Relaxed structures from a DFT study of C on In's site in InN (P63mc)

They can include metastable forms and reference structures, such as a clean host or a free molecule. Learned potentials proposed many of the starting structures, and made any amorphous part.

A periodic cell (CIn35N36, charge +1), relaxed in r2SCAN:
72
Lattice="10.6423 0 0 5.3212 9.2165 0 0 0 11.4437" pbc="T T T"
In 3.446 2.106 0.034
In 7.198 2.104 0.034
In 7.035 8.146 0.028
In 14.258 8.144 0.032
In 10.645 8.242 0
C 10.646 1.428 0.204
N 10.649 1.786 1.578
N 8.841 5.091 2.126
N 12.437 5.087 2.127
N 3.537 2.014 2.171
N 7.108 2.013 2.171
N 5.32 5.066 2.17
N 7.084 8.125 2.174
N 14.195 8.123 2.178
N 10.64 8.173 2.17
In 10.637 4.02 2.584
In 1.771 0.965 2.775
In 8.874 0.965 2.779
In 5.321 1.001 2.875
In 3.54 4.064 2.876
In 7.098 4.064 2.876
In 5.32 7.103 2.894
In 8.88 7.13 2.863
In 12.397 7.127 2.864
N 10.644 4.049 4.818
N 1.746 1.021 4.947
N 8.901 1.019 4.952
N 3.546 4.06 5.045
N 7.104 4.059 5.045
N 8.865 7.172 5.031
N 12.426 7.171 5.032
N 5.324 1.036 5.057
N 5.325 7.145 5.06
In 3.515 2.014 5.75
In 10.645 2.07 5.692
In 5.326 5.087 5.721
In 8.903 5.097 5.657
In 12.388 5.096 5.657
In 7.09 8.205 5.726
In 10.645 8.192 5.723
In 14.202 8.203 5.726
In 7.134 2.014 5.753
N 8.868 5.153 7.833
N 12.41 5.153 7.833
N 10.638 2.146 7.851
N 5.319 5.088 7.888
N 10.639 8.22 7.891
N 7.061 8.253 7.922
N 14.217 8.252 7.924
N 3.479 2.009 7.968
N 7.16 2.007 7.973
In 3.514 4.103 8.55
In 8.855 7.2 8.548
In 12.422 7.2 8.549
In 5.318 1.038 8.617
In 7.121 4.102 8.553
In 5.319 7.136 8.561
In 1.643 1.069 8.676
In 8.995 1.066 8.678
In 10.638 4.172 8.654
N 3.52 4.101 10.722
N 7.128 4.101 10.723
N 5.325 7.099 10.734
N 8.838 7.289 10.727
N 12.456 7.29 10.729
N 5.322 1.101 10.796
N 10.644 4.23 10.77
N 9.419 1.136 11.014
N 1.232 1.155 11.008
In 5.324 5.053 11.44
In 8.883 5.183 11.392
In 12.405 5.183 11.389

A periodic cell (CIn35N36, charge -1), relaxed in r2SCAN:
72
Lattice="10.6423 0 0 5.3212 9.2165 0 0 0 11.4437" pbc="T T T"
In 5.33 5.122 0.039
In 10.649 8.198 0.034
N 3.542 2.038 2.149
N 7.101 8.202 2.149
N 14.194 8.206 2.149
N 7.114 2.041 2.151
N 5.327 5.117 2.205
N 8.886 5.109 2.154
N 12.407 5.109 2.153
N 10.647 8.192 2.2
N 10.647 2.044 2.315
In 5.328 1.034 2.839
In 8.866 7.16 2.84
In 12.429 7.161 2.838
In 1.75 1.038 2.855
In 8.901 1.039 2.858
In 3.534 4.083 2.862
In 7.115 4.083 2.865
In 10.646 4.057 2.862
In 5.324 7.183 2.859
N 1.819 1.005 5.045
N 5.329 1.04 5.025
N 8.841 1.008 5.048
N 3.545 4.093 5.044
N 7.111 4.093 5.047
N 5.327 7.182 5.039
N 8.868 7.168 5.027
N 12.432 7.167 5.025
N 10.648 4.136 5.051
In 10.654 2.046 5.575
In 3.559 2.044 5.744
In 7.1 2.046 5.745
In 5.329 5.125 5.698
In 8.88 5.131 5.74
In 12.42 5.131 5.738
In 7.109 8.196 5.742
In 10.651 8.198 5.699
In 14.191 8.197 5.741
N 10.65 2.041 7.743
N 3.542 2.044 7.942
N 7.108 2.043 7.942
N 5.325 5.121 7.877
N 8.884 5.122 7.937
N 12.408 5.123 7.934
N 7.098 8.202 7.939
N 10.646 8.199 7.88
N 14.191 8.203 7.936
In 1.721 1.054 8.543
In 8.93 1.055 8.537
In 10.647 4.026 8.517
In 5.324 1.012 8.624
In 3.56 4.107 8.59
In 7.088 4.105 8.59
In 5.322 7.154 8.59
In 8.885 7.181 8.617
In 12.405 7.18 8.621
N 10.646 3.439 10.736
N 5.324 1.048 10.796
N 1.226 1.336 10.795
N 9.415 1.329 10.77
N 3.553 4.108 10.754
N 7.1 4.103 10.753
N 5.322 7.161 10.753
N 8.859 7.166 10.789
N 12.433 7.163 10.794
C 10.653 2.045 10.854
In 3.445 2.075 11.438
In 7.225 2.063 11.437
In 8.917 5.023 11.442
In 12.375 5.022 11.44
In 7.027 8.27 11.44
In 14.266 8.292 11.436

A periodic cell (CIn35N36, atomic moments summing to 0.7 μB), relaxed in r2SCAN:
72
Lattice="10.6423 0 0 5.3212 9.2165 0 0 0 11.4437" pbc="T T T"
In 3.451 2.087 0
In 7.216 2.079 -0.001
In 8.899 5.026 0.001
In 12.397 5.021 0.002
In 5.329 5.123 0.043
In 10.652 8.2 0.038
In 7.024 8.263 0
N 3.538 2.037 2.148
N 7.111 2.039 2.149
N 7.099 8.204 2.148
N 14.192 8.206 2.147
N 5.324 5.118 2.209
N 8.883 5.112 2.15
N 12.405 5.112 2.15
N 10.645 8.191 2.2
N 10.644 2.046 2.294
In 5.325 1.033 2.842
In 8.864 7.162 2.844
In 12.427 7.162 2.842
In 1.744 1.04 2.854
In 8.902 1.04 2.856
In 3.532 4.083 2.867
In 7.115 4.083 2.867
In 10.643 4.058 2.856
In 5.323 7.186 2.865
N 1.815 1.006 5.043
N 5.33 1.04 5.028
N 8.844 1.008 5.045
N 3.543 4.091 5.046
N 7.114 4.091 5.047
N 10.649 4.135 5.044
N 5.328 7.183 5.043
N 8.867 7.166 5.029
N 12.434 7.166 5.028
In 10.652 2.049 5.577
In 3.557 2.041 5.743
In 7.103 2.042 5.744
In 5.329 5.123 5.693
In 8.883 5.129 5.74
In 12.416 5.13 5.739
In 7.11 8.198 5.741
In 10.651 8.197 5.7
In 14.19 8.199 5.743
N 10.648 2.042 7.744
N 3.541 2.039 7.944
N 7.109 2.038 7.945
N 5.324 5.118 7.871
N 8.885 5.118 7.941
N 12.405 5.118 7.939
N 7.1 8.202 7.942
N 10.646 8.195 7.883
N 14.191 8.203 7.942
In 1.718 1.055 8.534
In 8.933 1.056 8.534
In 10.646 4.022 8.521
In 5.324 1.01 8.618
In 3.561 4.104 8.581
In 7.086 4.103 8.583
In 5.323 7.15 8.583
In 8.885 7.177 8.611
In 12.406 7.176 8.616
N 3.561 4.108 10.745
N 7.094 4.106 10.747
N 5.327 7.157 10.747
N 5.327 1.049 10.794
N 1.232 1.344 10.787
N 9.416 1.333 10.775
N 10.653 3.45 10.758
N 8.863 7.167 10.787
N 12.437 7.162 10.791
C 10.654 2.05 10.866
In 14.276 8.277 11.441

A periodic cell (CIn35N36, charge +1), relaxed in r2SCAN:
72
Lattice="10.6423 0 0 5.3212 9.2165 0 0 0 11.4437" pbc="T T T"
In 3.558 2.128 0.015
In 8.869 5.008 0.017
In 12.494 5.092 0.014
In 7.002 8.243 0.015
C 11.19 2.366 0.194
N 10.884 2.185 1.56
N 7.105 2.076 2.107
N 14.224 8.18 2.111
N 3.6 2.081 2.16
N 5.359 5.138 2.155
N 8.896 5.121 2.154
N 12.473 5.143 2.16
N 7.113 8.211 2.152
N 10.653 8.195 2.156
In 8.923 1.052 2.577
In 1.819 1.048 2.758
In 10.688 4.12 2.764
In 5.358 1.024 2.85
In 3.595 4.12 2.879
In 7.117 4.101 2.858
In 5.342 7.181 2.857
In 8.881 7.173 2.859
In 12.437 7.196 2.85
N 8.912 1.048 4.806
N 1.764 1.05 4.931
N 10.662 4.072 4.934
N 5.32 1.026 5.018
N 3.568 4.106 5.045
N 7.131 4.109 5.026
N 5.351 7.19 5.026
N 8.862 7.162 5.04
N 12.42 7.161 5.018
In 7.133 2.035 5.641
In 14.199 8.231 5.639
In 3.535 2.048 5.708
In 10.629 2.038 5.678
In 5.352 5.136 5.706
In 8.917 5.106 5.734
In 12.413 5.107 5.712
In 7.108 8.238 5.731
In 10.646 8.192 5.709
N 7.061 2.021 7.816
N 10.555 1.992 7.834
N 14.153 8.171 7.814
N 3.474 2.037 7.905
N 5.34 5.127 7.872
N 12.374 5.057 7.908
N 10.611 8.169 7.876
N 8.928 5.071 7.953
N 7.088 8.261 7.951
In 5.282 1.009 8.529
In 3.568 4.103 8.546
In 7.096 4.059 8.537
In 12.387 7.138 8.53
In 5.293 7.182 8.536
In 8.797 0.979 8.635
In 8.848 7.152 8.595
In 1.666 1.105 8.659
In 10.663 3.954 8.658
N 5.197 0.992 10.709
N 8.752 0.953 10.747
N 3.607 4.128 10.717
N 7.107 4.065 10.708
N 12.331 7.079 10.71
N 5.303 7.189 10.708
N 8.81 7.129 10.778
N 1.406 1.451 10.99
N 10.825 3.564 10.99
In 7.048 2 11.369
In 5.381 5.151 11.426
In 10.604 8.169 11.429
In 14.131 8.173 11.373

A periodic cell (CIn69N70, charge +1), relaxed in r2SCAN:
140
Lattice="10.6423 6.1444 -5.7219 3.5474 12.2887 5.7219 12.4161 -3.0722 5.7219" pbc="T T T"
N 10.874 8.326 -4.17
N 8.878 5.107 -3.616
N 12.383 5.122 -3.574
In 8.89 7.182 -3.118
In 12.432 7.181 -2.985
In 7.087 4.099 -2.909
In 10.617 4.067 -2.881
N 8.9 7.186 -0.894
N 12.386 7.173 -0.813
N 10.632 10.212 -0.811
N 7.099 4.094 -0.738
N 10.626 4.056 -0.711
N 14.146 4.067 -0.705
N 17.66 4.076 -0.727
N 15.951 7.153 -0.721
N 14.189 10.239 -0.712
N 12.397 13.308 -0.721
In 8.873 5.143 -0.085
In 12.383 5.122 -0.054
In 19.48 5.069 -0.083
In 7.117 8.185 -0.083
In 10.628 8.184 -0.057
In 14.17 8.181 -0.057
In 8.853 11.235 -0.053
In 12.397 11.254 -0.056
In 7.072 2.046 -0.043
In 10.63 2.011 0.012
In 14.138 2.017 0.006
In 3.555 2.115 0.004
In 5.352 5.139 -0.032
In 15.92 5.104 -0.023
In 17.729 8.178 -0.034
In 15.97 11.269 -0.031
In 14.172 14.337 -0.034
N 5.282 -1.032 2.139
N 7.092 2.044 2.127
N 17.728 2.043 2.123
N 3.575 2.066 2.149
N 1.802 5.135 2.149
N 5.333 5.128 2.135
N 8.879 5.114 2.103
N 12.392 5.106 2.121
N 19.503 5.135 2.105
N 7.094 8.205 2.104
N 10.62 8.18 2.108
N 14.159 8.168 2.116
N 17.71 8.18 2.135
N 19.49 11.242 2.139
N 8.844 11.253 2.123
N 12.379 11.251 2.116
N 15.94 11.252 2.138
N 14.164 14.321 2.134
N 17.706 14.332 2.138
N 10.683 1.98 2.219
N 14.133 1.994 2.206
N 15.938 5.098 2.154
N 21.268 8.163 2.153
N 10.611 14.327 2.154
In 23.076 7.177 2.74
In 5.333 1.008 2.836
In 8.849 0.989 2.82
In 15.966 1.026 2.828
In 7.104 4.093 2.817
In 10.636 4.057 2.83
In 14.157 4.071 2.822
In 17.734 4.089 2.813
In 5.322 7.18 2.817
In 8.851 7.158 2.826
In 12.387 7.151 2.822
In 15.936 7.156 2.83
In 19.471 7.161 2.842
In 10.612 10.225 2.822
In 14.157 10.222 2.804
In 17.71 10.225 2.836
In 21.258 10.226 2.845
In 7.057 10.256 2.83
In 8.831 13.298 2.823
In 12.392 13.296 2.831
In 15.936 13.299 2.835
In 19.47 13.29 2.847
In 17.712 16.371 2.843
In 12.419 0.883 2.932
In 3.574 4.112 2.853
N 10.53 -2.114 5.001
N 8.856 0.991 4.988
N 15.998 1.044 4.995
N 10.662 3.963 5.011
N 14.156 4.039 5
N 7.092 4.081 4.988
N 17.738 4.1 4.985
N 8.83 7.144 4.999
N 12.372 7.128 4.992
N 5.307 7.173 4.988
N 15.94 7.153 5.009
N 19.468 7.173 5.011
N 3.513 10.245 4.988
N 10.586 10.221 4.992
N 14.14 10.211 4.973
N 17.695 10.225 5.006
N 21.237 10.216 5.019
N 6.99 10.321 5.012
N 8.802 13.312 5
N 12.392 13.299 5.009
N 15.93 13.283 5.006
N 19.459 13.282 5.029
N 23.003 13.254 4.996
N 13.822 -1.626 5.264
N 12.594 0.497 5.264
In 24.772 14.336 5.64
In 10.642 1.895 5.731
In 14.251 2.024 5.726
In 8.877 5.075 5.69
In 12.389 5.083 5.698
In 15.95 5.103 5.678
In 7.06 8.221 5.69
In 10.607 8.172 5.697
In 14.146 8.17 5.685
In 17.699 8.201 5.734
In 12.375 11.239 5.686
In 15.906 11.232 5.682
In 19.458 11.236 5.729
In 23.022 11.235 5.699
In 5.189 11.341 5.728
In 8.823 11.261 5.698
In 21.254 14.319 5.668
C 12.963 -0.705 5.908
N 15.957 5.12 7.848
N 14.145 8.161 7.843
N 12.367 11.243 7.843
N 15.871 11.212 7.845
N 12.388 5.092 7.862
N 10.598 8.167 7.865
N 17.696 8.262 7.941
N 19.435 11.243 7.929
In 15.922 7.169 8.542
In 14.18 4.115 8.558
In 12.378 7.146 8.553
In 10.604 10.219 8.552
In 14.114 10.197 8.623
In 17.615 10.315 8.655

A periodic cell (CIn35N36, charge +1), relaxed in HSE06:
72
Lattice="10.6423 0 0 5.3212 9.2165 0 0 0 11.4437" pbc="T T T"
In 3.556 2.131 0.018
In 8.861 5.028 0.026
In 12.496 5.087 0.019
In 7.014 8.227 0.024
C 11.221 2.384 0.201
N 10.907 2.2 1.565
N 7.109 2.074 2.111
N 14.222 8.184 2.112
N 3.605 2.084 2.163
N 5.361 5.139 2.152
N 8.895 5.123 2.157
N 12.48 5.145 2.163
N 7.114 8.209 2.155
N 10.653 8.195 2.154
In 8.878 1.026 2.644
In 1.825 1.05 2.747
In 10.693 4.122 2.749
In 5.354 1.022 2.849
In 12.433 7.191 2.849
In 3.598 4.121 2.885
In 7.116 4.099 2.858
In 5.338 7.179 2.857
In 8.885 7.175 2.863
N 1.766 1.048 4.924
N 8.903 1.041 4.851
N 10.661 4.074 4.925
N 5.32 1.025 5.013
N 3.57 4.107 5.045
N 7.128 4.109 5.021
N 5.35 7.187 5.021
N 8.866 7.164 5.04
N 12.419 7.162 5.014
In 3.537 2.049 5.705
In 7.119 2.043 5.658
In 10.634 2.041 5.663
In 5.352 5.136 5.714
In 8.913 5.107 5.722
In 12.414 5.108 5.706
In 7.107 8.235 5.72
In 10.648 8.194 5.713
In 14.198 8.214 5.657
N 7.05 2.032 7.82
N 10.564 1.998 7.826
N 14.157 8.155 7.819
N 3.476 2.036 7.9
N 5.338 5.126 7.878
N 8.927 5.075 7.942
N 12.374 5.059 7.901
N 10.615 8.172 7.88
N 7.089 8.259 7.941
In 5.281 1.01 8.545
In 3.561 4.099 8.549
In 7.101 4.065 8.541
In 12.387 7.135 8.545
In 5.301 7.184 8.541
In 8.791 0.975 8.598
In 1.671 1.103 8.641
In 10.663 3.961 8.638
In 8.85 7.154 8.591
N 8.653 0.896 10.674
N 5.188 0.998 10.72
N 3.609 4.129 10.721
N 7.115 4.072 10.715
N 12.33 7.065 10.719
N 5.314 7.193 10.715
N 8.816 7.134 10.774
N 1.427 1.462 10.992
N 10.846 3.576 10.991
In 7.053 2.002 11.367
In 5.376 5.149 11.421
In 10.611 8.172 11.424
In 14.133 8.176 11.37

A periodic cell (CIn35N36, net moment 1 μB), relaxed in HSE06:
72
Lattice="10.6423 0 0 5.3212 9.2165 0 0 0 11.4437" pbc="T T T"
In 3.465 2.095 0.038
In 7.177 2.095 0.036
In 7.032 8.147 0.034
In 14.26 8.147 0.036
C 10.65 1.373 0.212
N 10.647 1.723 1.583
N 8.851 5.089 2.128
N 12.43 5.085 2.131
N 3.54 2.017 2.173
N 7.105 2.015 2.171
N 5.322 5.067 2.168
N 7.087 8.12 2.179
N 14.194 8.115 2.183
N 10.641 8.175 2.169
In 10.639 4.06 2.66
In 1.772 0.962 2.766
In 8.87 0.959 2.765
In 5.321 0.999 2.877
In 3.54 4.068 2.874
In 7.1 4.067 2.873
In 5.321 7.102 2.897
In 8.881 7.132 2.863
In 12.398 7.13 2.865
N 1.747 1.021 4.941
N 8.898 1.02 4.942
N 10.643 4.063 4.871
N 3.546 4.067 5.038
N 7.101 4.066 5.037
N 8.865 7.174 5.027
N 12.423 7.172 5.03
N 5.323 1.033 5.053
N 5.324 7.147 5.058
In 3.517 2.021 5.737
In 7.131 2.021 5.738
In 10.644 2.065 5.68
In 5.325 5.091 5.729
In 8.887 5.107 5.676
In 12.402 5.106 5.678
In 7.09 8.205 5.723
In 10.645 8.192 5.728
In 14.201 8.205 5.723
N 10.639 2.133 7.843
N 8.851 5.16 7.838
N 12.427 5.158 7.84
N 5.319 5.093 7.893
N 10.641 8.216 7.895
N 7.064 8.253 7.917
N 14.217 8.251 7.918
N 3.483 2.012 7.954
N 7.156 2.011 7.956
In 5.318 1.036 8.61
In 3.519 4.096 8.559
In 7.117 4.096 8.56
In 10.637 4.177 8.613
In 5.319 7.146 8.567
In 8.854 7.202 8.565
In 12.425 7.201 8.564
In 1.651 1.068 8.66
In 8.986 1.065 8.662
N 3.521 4.089 10.731
N 7.126 4.09 10.731
N 10.644 4.362 10.685
N 5.324 7.098 10.739
N 8.825 7.294 10.737
N 12.465 7.295 10.738
N 5.32 1.09 10.788
N 1.232 1.126 11.005
N 9.422 1.101 11.014
In 5.324 5.059 11.438
In 8.884 5.181 11.39
In 12.405 5.181 11.389
In 10.645 8.234 11.44

A periodic cell (CIn35N36, charge +1), relaxed in DD-RSH-CAM:
72
Lattice="10.6423 0 0 5.3212 9.2165 0 0 0 11.4437" pbc="T T T"
In 3.555 2.133 0.019
In 8.861 5.026 0.027
In 12.497 5.085 0.02
In 7.012 8.228 0.025
C 11.224 2.386 0.204
N 10.908 2.201 1.564
N 7.109 2.073 2.11
N 14.222 8.184 2.111
N 3.608 2.086 2.165
N 5.362 5.14 2.153
N 8.895 5.122 2.158
N 12.483 5.146 2.165
N 7.113 8.21 2.155
N 10.652 8.194 2.154
In 8.881 1.027 2.637
In 1.828 1.052 2.743
In 10.695 4.124 2.745
In 5.355 1.022 2.848
In 12.433 7.192 2.849
In 3.6 4.122 2.885
In 7.117 4.098 2.859
In 5.338 7.181 2.858
In 8.884 7.175 2.86
N 8.903 1.041 4.849
N 1.767 1.048 4.923
N 10.662 4.074 4.925
N 5.321 1.025 5.014
N 3.571 4.107 5.047
N 7.128 4.109 5.023
N 5.35 7.187 5.022
N 8.866 7.164 5.038
N 12.419 7.163 5.014
In 3.538 2.05 5.704
In 7.119 2.043 5.658
In 10.634 2.041 5.659
In 5.352 5.137 5.715
In 8.913 5.107 5.72
In 12.414 5.108 5.705
In 7.106 8.235 5.718
In 10.647 8.193 5.712
In 14.198 8.214 5.657
N 7.048 2.031 7.822
N 10.562 1.996 7.825
N 14.155 8.154 7.821
N 3.475 2.036 7.901
N 5.338 5.126 7.879
N 8.925 5.074 7.942
N 12.373 5.057 7.902
N 10.613 8.171 7.879
N 7.088 8.258 7.941
In 5.278 1.008 8.545
In 3.56 4.099 8.549
In 7.1 4.064 8.541
In 12.384 7.134 8.545
In 5.3 7.184 8.542
In 8.789 0.974 8.597
In 1.669 1.103 8.64
In 10.662 3.959 8.637
In 8.849 7.154 8.592
N 8.659 0.9 10.678
N 5.187 0.997 10.72
N 3.612 4.131 10.722
N 7.116 4.071 10.716
N 12.33 7.065 10.72
N 5.313 7.193 10.716
N 8.815 7.133 10.775
N 1.428 1.467 10.996
N 10.85 3.575 10.996
In 7.05 2.001 11.365
In 5.377 5.15 11.421
In 10.609 8.171 11.424
In 14.131 8.174 11.368

A periodic cell (CIn35N36, net moment 1 μB), relaxed in DD-RSH-CAM:
72
Lattice="10.6423 0 0 5.3212 9.2165 0 0 0 11.4437" pbc="T T T"
In 3.464 2.098 0.04
In 7.178 2.097 0.037
In 7.029 8.149 0.034
In 14.264 8.148 0.036
C 10.65 1.371 0.215
N 10.647 1.723 1.581
N 8.85 5.089 2.127
N 12.43 5.085 2.13
N 3.539 2.016 2.174
N 7.106 2.015 2.172
N 5.322 5.065 2.169
N 7.086 8.116 2.181
N 14.194 8.112 2.184
N 10.641 8.175 2.17
In 10.638 4.059 2.652
In 1.772 0.959 2.762
In 8.871 0.956 2.761
In 5.321 0.998 2.877
In 3.54 4.068 2.874
In 7.101 4.067 2.873
In 5.321 7.1 2.897
In 8.881 7.132 2.862
In 12.397 7.129 2.865
N 1.747 1.021 4.94
N 8.899 1.02 4.941
N 10.643 4.063 4.866
N 3.546 4.067 5.04
N 7.102 4.066 5.039
N 8.866 7.174 5.028
N 12.423 7.172 5.031
N 5.324 1.033 5.054
N 5.324 7.146 5.059
In 3.517 2.021 5.736
In 7.132 2.02 5.737
In 10.644 2.065 5.676
In 5.325 5.09 5.729
In 8.888 5.107 5.675
In 12.401 5.106 5.676
In 7.089 8.205 5.721
In 10.645 8.192 5.728
In 14.202 8.205 5.722
N 10.638 2.136 7.841
N 8.852 5.161 7.839
N 12.426 5.159 7.841
N 5.319 5.092 7.894
N 10.64 8.217 7.896
N 7.063 8.254 7.918
N 14.217 8.251 7.918
N 3.482 2.012 7.956
N 7.157 2.011 7.959
In 5.318 1.037 8.611
In 3.519 4.096 8.558
In 7.117 4.096 8.559
In 10.637 4.179 8.613
In 5.319 7.146 8.566
In 8.853 7.204 8.565
In 12.425 7.203 8.564
In 1.648 1.069 8.658
In 8.989 1.066 8.66
N 3.52 4.09 10.731
N 7.127 4.09 10.732
N 10.643 4.357 10.689
N 5.325 7.095 10.739
N 8.825 7.295 10.738
N 12.466 7.296 10.739
N 5.32 1.091 10.79
N 1.228 1.125 11.011
N 9.426 1.099 11.019
In 5.324 5.058 11.438
In 8.883 5.183 11.388
In 12.405 5.183 11.387
In 10.645 8.235 11.44
